Pb3Ti2SiO9 (P4/mmm)

This crystal was built from Pb3Ti2SnO9 (P4/mmm; itself made from PbTiO3 by substitution) by replacing Sn by Si.

PBEsol: plane-wave DFT (VASP), gave the structure
PBE0: hybrid DFT (VASP), at the PBEsol geometry
MACE-MPA-0: machine-learned potential, relaxed for itself
r2SCAN: meta-GGA DFT (VASP), at the PBEsol geometry

Computing times, on virtual CPUs of a shared server
Method | k-points | One run
PBEsol (VASP) | 6×6×2 | 3.4 min on 2 CPUs
r2SCAN (VASP) | 6×6×2 | 6.2 min on 6 CPUs
PBE0 (VASP) | 4×4×1 | 6 min on 8 CPUs
MACE-MPA-0 | n/a | 1 s on 1 CPU
One run is the wall time to compute the 15-atom cell from scratch, at fixed geometry with those k-points, plus any analysis of its bands, orbitals and charges, which differs between methods.

A machine-learned potential finds that this structure, once disturbed, distorts and gains at least 58 meV per atom. The PBE0 k-mesh misses a band edge, which was reached by a step of 0.69 eV along the PBEsol bands. Spin-orbit coupling is left out of the properties listed below, though the crystal holds Pb.

Tetragonal, P4/mmm (No. 123), with a = 3.882 Å, c = 11.424 Å
O 4i (0, 1/2, 0.1707), 1c (1/2, 1/2, 0), 2e (0, 1/2, 1/2), 2h (1/2, 1/2, 0.3485)
Ti 2h (1/2, 1/2, 0.1718)
Si 1d (1/2, 1/2, 1/2)
Pb 1a (0, 0, 0), 2g (0, 0, 0.3431)

Ti has 6 O at 1.94 to 2.02 Å; Si has 6 O at 1.73 to 1.94 Å.

Property | Method and value
Band gap (eV) | PBEsol gives 1.15, PBE0 gives 3.00, r2SCAN gives 1.50
Formation energy (eV/atom) | PBEsol gives −2.261, MACE-MPA-0 gives −2.274
Volume per atom (Å³) | PBEsol gives 11.48, MACE-MPA-0 gives 12.00
Harmonic-mean electron mass (m_e) | PBEsol gives 0.617
Harmonic-mean hole mass (m_e) | PBEsol gives 0.40

In PBEsol the gap is direct; the valence edge is mainly O p and Pb s; the conduction edge is mainly Ti d.

At 0 K, MACE-MPA-0 finds it unstable, with imaginary vibration at the zone centre (down to 332i cm⁻¹).